Relaxed structures: Ti4CuGaN2

In Ti4CuGaN2, one Cu atom in 4 was replaced by Mn, Co or Au. All runs used one cell of 32 atoms, in which the atoms and the lattice relaxed.

Ti4CuGaN2 (P-6m2), relaxed in GAM (VASP):
{"group": "P-6m2", "cell": {"a": 2.977, "c": 13.529}, "sites": [["Cu", "1a", 0, 0, 0], ["Ga", "1d", "1/3", "2/3", 0.5], ["N", "2i", "2/3", "1/3", 0.2491], ["Ti", "2g", 0, 0, 0.3367], ["Ti", "2h", "1/3", "2/3", 0.1632]]}

Ti4CuGaN2 (P-6m2), relaxed in HISS (our DFT code):
{"group": "P-6m2", "cell": {"a": 2.959, "c": 13.141}, "sites": [["Cu", "1a", 0, 0, 0], ["Ga", "1d", "1/3", "2/3", 0.5], ["N", "2i", "2/3", "1/3", 0.2482], ["Ti", "2g", 0, 0, 0.3359], ["Ti", "2h", "1/3", "2/3", 0.1621]]}

Ti4CuGaN2 (P-6m2), relaxed in HSE06 (our DFT code):
{"group": "P-6m2", "cell": {"a": 2.97, "c": 13.188}, "sites": [["Cu", "1a", 0, 0, 0], ["Ga", "1d", "1/3", "2/3", 0.5], ["N", "2i", "2/3", "1/3", 0.2481], ["Ti", "2g", 0, 0, 0.3353], ["Ti", "2h", "1/3", "2/3", 0.1619]]}

Mn substituting for Cu in Ti4CuGaN2 (P-6m2), 1 in 4, spin-polarized, relaxed in r2SCAN (our DFT code):
{"group": "P-6m2", "cell": {"a": 5.959, "c": 13.261}, "sites": [["Cu", "3j", 0.3539, 0.1769, 0], ["Ga", "1b", 0, 0, 0.5], ["Ga", "3k", 0.5007, 0.0014, 0.5], ["Mn", "1c", "1/3", "2/3", 0], ["N", "2i", "2/3", "1/3", 0.2497], ["N", "6n", 0.1662, 0.3324, 0.2493], ["Ti", "2g", 0, 0, 0.1574], ["Ti", "2h", "1/3", "2/3", 0.3375], ["Ti", "6n", 0.0001, 0.5001, 0.1636], ["Ti", "6n", 0.3325, 0.1662, 0.3363]]}

Mn substituting for Cu in Ti4CuGaN2 (P-6m2), 1 in 4, spin-polarized, relaxed in PBEsol (our DFT code):
{"group": "P-6m2", "cell": {"a": 5.911, "c": 13.089}, "sites": [["Cu", "3j", 0.3488, 0.1744, 0], ["Ga", "1b", 0, 0, 0.5], ["Ga", "3k", 0.5009, 0.0018, 0.5], ["Mn", "1c", "1/3", "2/3", 0], ["N", "2i", "2/3", "1/3", 0.2468], ["N", "6n", 0.1666, 0.3331, 0.2474], ["Ti", "2g", 0, 0, 0.1567], ["Ti", "2h", "1/3", "2/3", 0.3358], ["Ti", "6n", 0.0028, 0.5014, 0.1594], ["Ti", "6n", 0.3333, 0.1666, 0.3345]]}

Mn substituting for Cu in Ti4CuGaN2 (P-6m2), 1 in 4, spin-polarized, relaxed in GAM (VASP):
{"group": "P-6m2", "cell": {"a": 5.955, "c": 13.622}, "sites": [["Cu", "3j", 0.3408, 0.1704, 0], ["Ga", "1b", 0, 0, 0.5], ["Ga", "3k", 0.5003, 0.0007, 0.5], ["Mn", "1c", "1/3", "2/3", 0], ["N", "2i", "2/3", "1/3", 0.2508], ["N", "6n", 0.1664, 0.3328, 0.2509], ["Ti", "2g", 0, 0, 0.1622], ["Ti", "2h", "1/3", "2/3", 0.3385], ["Ti", "6n", 0.0003, 0.5002, 0.1667], ["Ti", "6n", 0.3328, 0.1664, 0.3376]]}

Mn substituting for Cu in Ti4CuGaN2 (P-6m2), 1 in 4, spin-polarized, relaxed in HISS (our DFT code):
{"group": "P-6m2", "cell": {"a": 5.922, "c": 13.297}, "sites": [["Cu", "3j", 0.3517, 0.1759, 0], ["Ga", "1b", 0, 0, 0.5], ["Ga", "3k", 0.5008, 0.0016, 0.5], ["Mn", "1c", "1/3", "2/3", 0], ["N", "2i", "2/3", "1/3", 0.2518], ["N", "6n", 0.1662, 0.3324, 0.2512], ["Ti", "2g", 0, 0, 0.1614], ["Ti", "2h", "1/3", "2/3", 0.339], ["Ti", "6n", 0.3323, 0.1661, 0.3374], ["Ti", "6n", 0.5002, 0.0005, 0.168]]}

Mn substituting for Cu in Ti4CuGaN2 (P-6m2), 1 in 4, spin-polarized, relaxed in HSE06 (our DFT code):
{"group": "P-6m2", "cell": {"a": 5.943, "c": 13.33}, "sites": [["Cu", "3j", 0.3504, 0.1752, 0], ["Ga", "1b", 0, 0, 0.5], ["Ga", "3k", 0.5006, 0.0012, 0.5], ["Mn", "1c", "1/3", "2/3", 0], ["N", "2i", "2/3", "1/3", 0.2512], ["N", "6n", 0.1662, 0.3325, 0.2508], ["Ti", "2g", 0, 0, 0.1615], ["Ti", "2h", "1/3", "2/3", 0.338], ["Ti", "6n", 0.3325, 0.1663, 0.3368], ["Ti", "6n", 0.5002, 0.0004, 0.1673]]}

Co substituting for Cu in Ti4CuGaN2 (P-6m2), 1 in 4, relaxed in r2SCAN (our DFT code):
{"group": "P-6m2", "cell": {"a": 5.949, "c": 13.073}, "sites": [["Co", "1c", "1/3", "2/3", 0], ["Cu", "3j", 0.3264, 0.1632, 0], ["Ga", "1b", 0, 0, 0.5], ["Ga", "3k", 0.5009, 0.0018, 0.5], ["N", "2i", "2/3", "1/3", 0.2447], ["N", "6n", 0.1674, 0.3348, 0.2455], ["Ti", "2g", 0, 0, 0.1587], ["Ti", "2h", "1/3", "2/3", 0.3346], ["Ti", "6n", 0.0042, 0.5021, 0.1547], ["Ti", "6n", 0.3341, 0.167, 0.3338]]}

Co substituting for Cu in Ti4CuGaN2 (P-6m2), 1 in 4, relaxed in PBEsol (our DFT code):
{"group": "P-6m2", "cell": {"a": 5.909, "c": 12.998}, "sites": [["Co", "1c", "1/3", "2/3", 0], ["Cu", "3j", 0.3267, 0.1634, 0], ["Ga", "1b", 0, 0, 0.5], ["Ga", "3k", 0.5008, 0.0016, 0.5], ["N", "2i", "2/3", "1/3", 0.2444], ["N", "6n", 0.1673, 0.3346, 0.2455], ["Ti", "2g", 0, 0, 0.1589], ["Ti", "2h", "1/3", "2/3", 0.334], ["Ti", "6n", 0.004, 0.502, 0.155], ["Ti", "6n", 0.3342, 0.1671, 0.3334]]}

Co substituting for Cu in Ti4CuGaN2 (P-6m2), 1 in 4, relaxed in GAM (VASP):
{"group": "P-6m2", "cell": {"a": 5.944, "c": 13.405}, "sites": [["Co", "1c", "1/3", "2/3", 0], ["Cu", "3j", 0.3324, 0.1662, 0], ["Ga", "1b", 0, 0, 0.5], ["Ga", "3k", 0.5004, 0.0009, 0.5], ["N", "2i", "2/3", "1/3", 0.2466], ["N", "6n", 0.1672, 0.3343, 0.2468], ["Ti", "2g", 0, 0, 0.1607], ["Ti", "2h", "1/3", "2/3", 0.3353], ["Ti", "6n", 0.0032, 0.5016, 0.1583], ["Ti", "6n", 0.3338, 0.1669, 0.3349]]}

Co substituting for Cu in Ti4CuGaN2 (P-6m2), 1 in 4, relaxed in HSE06 (our DFT code):
{"group": "P-6m2", "cell": {"a": 5.925, "c": 13.087}, "sites": [["Co", "1c", "1/3", "2/3", 0], ["Cu", "3j", 0.326, 0.163, 0], ["Ga", "1b", 0, 0, 0.5], ["Ga", "3k", 0.5011, 0.0021, 0.5], ["N", "2i", "2/3", "1/3", 0.2456], ["N", "6n", 0.1679, 0.3358, 0.2456], ["Ti", "2g", 0, 0, 0.1604], ["Ti", "2h", "1/3", "2/3", 0.3347], ["Ti", "6n", 0.0047, 0.5023, 0.1563], ["Ti", "6n", 0.3337, 0.1668, 0.3333]]}

Au substituting for Cu in Ti4CuGaN2 (P-6m2), 1 in 4, relaxed in r2SCAN (our DFT code):
{"group": "P-6m2", "cell": {"a": 5.974, "c": 13.216}, "sites": [["Au", "1c", "1/3", "2/3", 0], ["Cu", "3j", 0.3409, 0.1705, 0], ["Ga", "1b", 0, 0, 0.5], ["Ga", "3k", 0.0002, 0.5001, 0.5], ["N", "2i", "2/3", "1/3", 0.2498], ["N", "6n", 0.1664, 0.3328, 0.2484], ["Ti", "2g", 0, 0, 0.1602], ["Ti", "2h", "1/3", "2/3", 0.3359], ["Ti", "6n", 0.3327, 0.1663, 0.3364], ["Ti", "6n", 0.5016, 0.0031, 0.1624]]}

Au substituting for Cu in Ti4CuGaN2 (P-6m2), 1 in 4, relaxed in PBEsol (our DFT code):
{"group": "P-6m2", "cell": {"a": 5.931, "c": 13.155}, "sites": [["Au", "1c", "1/3", "2/3", 0], ["Cu", "3j", 0.3431, 0.1716, 0], ["Ga", "1b", 0, 0, 0.5], ["Ga", "3k", 0, 0.5, 0.5], ["N", "2i", "2/3", "1/3", 0.2501], ["N", "6n", 0.1663, 0.3326, 0.2486], ["Ti", "2g", 0, 0, 0.1604], ["Ti", "2h", "1/3", "2/3", 0.3356], ["Ti", "6n", 0.3326, 0.1663, 0.336], ["Ti", "6n", 0.5014, 0.0028, 0.1629]]}

Au substituting for Cu in Ti4CuGaN2 (P-6m2), 1 in 4, relaxed in GAM (VASP):
{"group": "P-6m2", "cell": {"a": 5.96, "c": 13.617}, "sites": [["Au", "1c", "1/3", "2/3", 0], ["Cu", "3j", 0.3371, 0.1686, 0], ["Ga", "1b", 0, 0, 0.5], ["Ga", "3k", 0.5, 0, 0.5], ["N", "2i", "2/3", "1/3", 0.2518], ["N", "6n", 0.1665, 0.3329, 0.2506], ["Ti", "2g", 0, 0, 0.1647], ["Ti", "2h", "1/3", "2/3", 0.3377], ["Ti", "6n", 0.3328, 0.1664, 0.338], ["Ti", "6n", 0.501, 0.0021, 0.1664]]}

Au substituting for Cu in Ti4CuGaN2 (P-6m2), 1 in 4, relaxed in HSE06 (our DFT code):
{"group": "P-6m2", "cell": {"a": 5.946, "c": 13.259}, "sites": [["Au", "1c", "1/3", "2/3", 0], ["Cu", "3j", 0.34, 0.17, 0], ["Ga", "1b", 0, 0, 0.5], ["Ga", "3k", 0.5001, 0.0001, 0.5], ["N", "2i", "2/3", "1/3", 0.2505], ["N", "6n", 0.1664, 0.3327, 0.2494], ["Ti", "2g", 0, 0, 0.1632], ["Ti", "2h", "1/3", "2/3", 0.336], ["Ti", "6n", 0.3329, 0.1665, 0.3365], ["Ti", "6n", 0.5013, 0.0026, 0.1645]]}
